Relaxed structures: ScTa2Ga4

In ScTa2Ga4, every Ga atom was replaced by Al, In or Sn. Each began in the structure of ScTa2Ga4, and the atoms and the lattice relaxed within its symmetry.

ScTa2Ga4 (I4/mmm), relaxed in r2SCAN+D3(BJ)-ATM:
{"group": "I4/mmm", "cell": {"a": 6.576, "c": 5.48}, "sites": [["Ga", "8h", 0.1982, 0.1982, 0.5], ["Sc", "2a", 0, 0, 0], ["Ta", "4d", 0, 0.5, 0.25]]}

ScTa2Al4 (I4/mmm), relaxed in PBEsol:
{"group": "I4/mmm", "cell": {"a": 6.722, "c": 5.403}, "sites": [["Al", "8h", 0.1978, 0.1978, 0.5], ["Sc", "2a", 0, 0, 0], ["Ta", "4d", 0, 0.5, 0.25]]}

ScTa2Al4 (I4/mmm), relaxed in r2SCAN+D3(BJ)-ATM:
{"group": "I4/mmm", "cell": {"a": 6.725, "c": 5.405}, "sites": [["Al", "8h", 0.1969, 0.1969, 0.5], ["Sc", "2a", 0, 0, 0], ["Ta", "4d", 0, 0.5, 0.25]]}

ScTa2Al4 (I4/mmm), relaxed in HSE06:
{"group": "I4/mmm", "cell": {"a": 6.736, "c": 5.445}, "sites": [["Al", "8h", 0.1974, 0.1974, 0.5], ["Sc", "2a", 0, 0, 0], ["Ta", "4d", 0, 0.5, 0.25]]}

ScTa2In4 (I4/mmm), relaxed in PBEsol:
{"group": "I4/mmm", "cell": {"a": 7.123, "c": 5.699}, "sites": [["In", "8h", 0.2047, 0.2047, 0.5], ["Sc", "2a", 0, 0, 0], ["Ta", "4d", 0, 0.5, 0.25]]}

ScTa2In4 (I4/mmm), relaxed in r2SCAN+D3(BJ)-ATM:
{"group": "I4/mmm", "cell": {"a": 7.152, "c": 5.714}, "sites": [["In", "8h", 0.2042, 0.2042, 0.5], ["Sc", "2a", 0, 0, 0], ["Ta", "4d", 0, 0.5, 0.25]]}

ScTa2In4 (I4/mmm), relaxed in HSE06:
{"group": "I4/mmm", "cell": {"a": 7.172, "c": 5.738}, "sites": [["In", "8h", 0.2047, 0.2047, 0.5], ["Sc", "2a", 0, 0, 0], ["Ta", "4d", 0, 0.5, 0.25]]}

ScTa2Sn4 (I4/mmm), unstable to distortion according to a learned potential, relaxed in PBEsol:
{"group": "I4/mmm", "cell": {"a": 7.185, "c": 5.783}, "sites": [["Sc", "2a", 0, 0, 0], ["Sn", "8h", 0.2079, 0.2079, 0.5], ["Ta", "4d", 0, 0.5, 0.25]]}

ScTa2Sn4 (I4/mmm), unstable to distortion according to a learned potential, relaxed in r2SCAN+D3(BJ)-ATM:
{"group": "I4/mmm", "cell": {"a": 7.198, "c": 5.8}, "sites": [["Sc", "2a", 0, 0, 0], ["Sn", "8h", 0.2074, 0.2074, 0.5], ["Ta", "4d", 0, 0.5, 0.25]]}

ScTa2Sn4 (I4/mmm), unstable to distortion according to a learned potential, relaxed in HSE06:
{"group": "I4/mmm", "cell": {"a": 7.215, "c": 5.811}, "sites": [["Sc", "2a", 0, 0, 0], ["Sn", "8h", 0.2075, 0.2075, 0.5], ["Ta", "4d", 0, 0.5, 0.25]]}

ScTa2Al4 (I4/mmm), held on the lattice of ScTa2Ga4, relaxed in r2SCAN:
{"group": "I4/mmm", "cell": {"a": 6.599, "c": 5.497}, "sites": [["Al", "8h", 0.1975, 0.1975, 0.5], ["Sc", "2a", 0, 0, 0], ["Ta", "4d", 0, 0.5, 0.25]]}

ScTa2Al4 (I4/mmm), held on the lattice of ScTa2Ga4, relaxed in PBEsol:
{"group": "I4/mmm", "cell": {"a": 6.565, "c": 5.471}, "sites": [["Al", "8h", 0.1983, 0.1983, 0.5], ["Sc", "2a", 0, 0, 0], ["Ta", "4d", 0, 0.5, 0.25]]}

ScTa2Al4 (I4/mmm), held on the lattice of ScTa2Ga4, relaxed in r2SCAN+D3(BJ)-ATM:
{"group": "I4/mmm", "cell": {"a": 6.576, "c": 5.48}, "sites": [["Al", "8h", 0.1974, 0.1974, 0.5], ["Sc", "2a", 0, 0, 0], ["Ta", "4d", 0, 0.5, 0.25]]}

ScTa2Al4 (I4/mmm), held on the lattice of ScTa2Ga4, relaxed in HSE06:
{"group": "I4/mmm", "cell": {"a": 6.617, "c": 5.506}, "sites": [["Al", "8h", 0.1976, 0.1976, 0.5], ["Sc", "2a", 0, 0, 0], ["Ta", "4d", 0, 0.5, 0.25]]}
